Computed properties of VReS3Te (P3m1)

VReS3Te was derived from MoReS3Te (P3m1; itself made from MoS2 by substitution) by replacing Mo by V.

Method
PBE+D3(BJ): plane-wave DFT (VASP), gave the structure

Computing times, on virtual CPUs of a shared server
Method | k-points | One run
PBE+D3(BJ) (VASP) | 12×12×3 | 7.7 min on 2 CPUs
One run is the wall time to compute the 6-atom cell from scratch, at fixed geometry with those k-points, plus any analysis of its bands, orbitals and charges, which differs between methods.

A machine-learned potential finds that this structure, once disturbed, distorts and gains at least 29 meV per atom. The density of states is a broadened average over interpolated bands, and can be 20% or more from the value at the Fermi level itself. The formation energy's elemental references include the S8 molecule. The spins were started parallel, and another order may lie lower.

Structure
The crystal is trigonal (P3m1). Its primitive cell in fractional coordinates:
a, b, c = 3.29, 3.29, 12.018 Å; α, β, γ = 90°, 90°, 120°
S 0 0 0.614
S 0.6667 0.3333 0.3803
S 0.6667 0.3333 0.1378
V 0.6667 0.3333 0.7258
Te 0 0 0.8831
Re 0 0 0.259

Properties
Formation energy (eV/atom): PBE+D3(BJ) gives −0.502
Spin moment per atom (μB): PBE+D3(BJ) gives 0.11
Volume per atom (Å³): PBE+D3(BJ) gives 18.77
Density of states at E_F (states/eV per atom): PBE+D3(BJ) gives 0.71

It has no band gap in PBE+D3(BJ), and the states at the Fermi level are mainly Re d and V d.